MgZnAgF5 (Cmc21)

This crystal was built from Mg2AgF5 (Cmcm) by replacing 50% of the Mg by Zn in an ordered pattern.

Our DFT code relaxed the cell in HSE06, with our DFT code's soft PAW datasets, plane waves to 420 eV, Gaussian smearing of 0.02 eV. That geometry also served for mBJ (VASP). A copy was also relaxed with r2SCAN (our DFT code) and the machine-learned potential PET-MAD-S 1.6.

Computing times, on virtual CPUs of a shared AMD EPYC server
Method | k-points | One run
HSE06 (our DFT code) | 7×7×3 | 1.8 min on 6 CPUs
HSE06 (VASP) | 4×4×2 | not given
r2SCAN (our DFT code) | 7×7×3 | 2.1 min on 1 CPU
mBJ (VASP) | 7×7×3 | not given
rMGGAC (VASP) | 7×7×3 | not given
N12-SX (VASP) | 4×4×2 | not given
PET-MAD-S 1.6 | n/a | under 1 s on 1 CPU
One run is the wall time to compute the 16-atom cell from scratch, at fixed geometry with those k-points, plus any analysis of its bands, orbitals and charges, which differs between methods. Semilocal runs correct the energies, forces and stresses of HSE06 (VASP) for a coarse k-mesh, and a single run's time leaves them out.

Orthorhombic, Cmc21 (No. 36), with a = 3.918 Å, b = 10.480 Å, c = 10.158 Å
F 4a (0, 0.6893, 0.2481), 4a (0, 0.1835, 0.4694), 4a (0, 0.1713, 0.0374), 4a (0, 0.4537, 0.3865), 4a (0, 0.4573, 0.1122)
Zn 4a (0, 0.6413, 0.4379)
Mg 4a (0, 0.6399, 0.0595)
Ag 4a (0, 0.0772, 0.7491)

Mg has 6 F at 1.99 to 2.06 Å; Zn has 6 F at 1.99 to 2.21 Å; Ag has 5 F at 2.43 to 2.45 Å.

Property | Method and value
Band gap (eV) | HSE06 gives 3.89, r2SCAN gives 2.30, mBJ gives 4.50
Formation energy (eV/atom) | HSE06 gives −2.568, r2SCAN gives −2.663, PET-MAD-S 1.6 gives −2.686
Volume per atom (Å³) | HSE06 gives 13.03, r2SCAN gives 12.62, PET-MAD-S 1.6 gives 12.58
Bulk modulus (GPa) | PET-MAD-S 1.6 gives 73
Harmonic-mean electron mass (m_e) | r2SCAN gives 0.517
Shear modulus (GPa) | PET-MAD-S 1.6 gives 25
Debye temperature from elasticity (K) | PET-MAD-S 1.6 gives 327

In HSE06 the gap is direct; the valence edge is mainly Ag d and F p; the conduction edge is mainly Ag s, Zn s and F s.

At 0 K, PBEsol in our DFT code finds no imaginary vibration at the zone centre.